Crystal record: In3Al2GaP2As4 (C2)

In3Al2GaP2As4 was modelled from In3Ga3P2As4 (C222; itself made from InAs by substitution) by replacing 66.7% of the Ga by Al in an ordered pattern.

How was it computed?
VASP relaxed the cell in PBE, with PBE PAW potentials (Al, P, Ga_d, As, In_d), a 450 eV cutoff, Gaussian smearing of 0.02 eV. That geometry also served for r2SCAN (GPAW). A copy was also relaxed with the machine-learned potential MACE-MPA-0.

Computing times, on virtual CPUs of a shared server
Method | k-points | One run
PBE (VASP) | 5×5×4 | not given
r2SCAN (GPAW) | 5×5×4 | 20 min on 8 CPUs
MACE-MPA-0 | n/a | under 1 s on 1 CPU
One run is the wall time to compute the 12-atom cell from scratch, at fixed geometry with those k-points, plus any analysis of its bands, orbitals and charges, which differs between methods.

The formation energy's elemental references include orthorhombic P.

What does the calculation predict?
Property | Method and value
Band gap (eV) | PBE gives 0.54, r2SCAN gives 1.01
Formation energy (eV/atom) | PBE gives −0.335, MACE-MPA-0 gives −0.339
Volume per atom (Å³) | PBE gives 25.39, MACE-MPA-0 gives 25.44
Bulk modulus (GPa) | MACE-MPA-0 gives 66

In PBE the gap is direct; the valence edge is mainly As p. The tight-binding model GFN1-xTB has no result, as it failed a test of convergence.

What is known of its stability?
At 0 K, MACE-MPA-0 finds no imaginary vibration in a supercell of 24 atoms.

Where are the atoms?
The crystal is monoclinic (C2). Its primitive cell in extended XYZ format, in Å:
12
Lattice="2.9336 -8.807 -0.0003 2.9336 8.807 -0.0003 -0.0007 0 5.8971" pbc="T T T"
P 4.397 -4.41 4.302
P 1.469 -4.41 1.594
Al 2.933 0.002 2.948
Al 2.933 -5.784 2.948
Ga 2.933 5.789 2.948
As 1.467 -1.498 4.297
As 4.4 -1.498 1.599
As 4.407 1.504 4.287
As 1.459 1.504 1.609
In 2.934 -8.804 0
In 2.934 2.986 0
In 2.934 -2.996 0